Crystal record: BaNa2GeSSe3 (Cmc21)

BaNa2GeSSe3 was modelled from BaAg2GeSSe3 (P1) by replacing Ag by Na, then rearranging the S and Se atoms into a pattern of space group Cmc21.

Method
Structure relaxed by HSE06 in the program VASP. Also run on that structure: mBEEF (VASP). Relaxed separately: r2SCAN (VASP) and the machine-learned potential PET-OMAD-S.

Computing times, on virtual CPUs of a shared Intel Xeon server
Method | k-points | One run
HSE06 (VASP) | 2×2×2 | 5.4 min on 12 CPUs
r2SCAN (VASP) | 4×4×3 | 6.1 min on 4 CPUs
mBEEF (VASP) | 4×4×3 | 12 min on 2 CPUs
PET-OMAD-S | n/a | under 1 s on 1 CPU
One run is the wall time to compute the 16-atom cell from scratch, at fixed geometry with those k-points, plus any analysis of its bands, orbitals and charges, which differs between methods. Semilocal runs correct the energies, forces and stresses of HSE06 (VASP) for a coarse k-mesh, and a single run's time leaves them out.

The formation energy's elemental references include the S8 molecule. mBEEF is a meta-GGA that was fitted to molecules, solids and adsorption together. mBEEF typically makes a semiconductor's gap 0.5 eV too narrow. The HSE06 k-mesh is coarse, which can put its gap about 0.05 eV off.

Properties
Property | Method and value
Band gap (eV) | HSE06 gives 2.83, r2SCAN gives 2.17, mBEEF gives 2.45
Formation energy (eV/atom) | HSE06 gives −1.259, r2SCAN gives −1.330, PET-OMAD-S gives −1.117
Volume per atom (Å³) | HSE06 gives 27.14, r2SCAN gives 26.91, PET-OMAD-S gives 25.76
Bulk modulus (GPa) | PET-OMAD-S gives 22
Harmonic-mean electron mass (m_e) | r2SCAN gives 0.499
Harmonic-mean hole mass (m_e) | r2SCAN gives 1.11

In HSE06 the gap is direct in this ordered cell; the valence edge is mainly Se p; the conduction edge is mainly Ge s and Se p.

Stability
At 0 K, PET-OMAD-S finds no imaginary vibration at the zone centre.

Structure
The crystal is orthorhombic, Cmc21 (No. 36), with a = 10.860 Å, b = 9.964 Å, c = 8.025 Å. Its sites are S 4a (0, 0.433, 0.495); Se 4a (0, 0.060, 0.496), 8b (0.1849, 0.261, 0.174); Ge 4a (0, 0.255, 0.330); Na 8b (0.2467, 0.487, 0.498); Ba 4a (0, 0.742, 0.328). Ge has 1 S at 2.22 and 3 Se at 2.35 to 2.37 Å.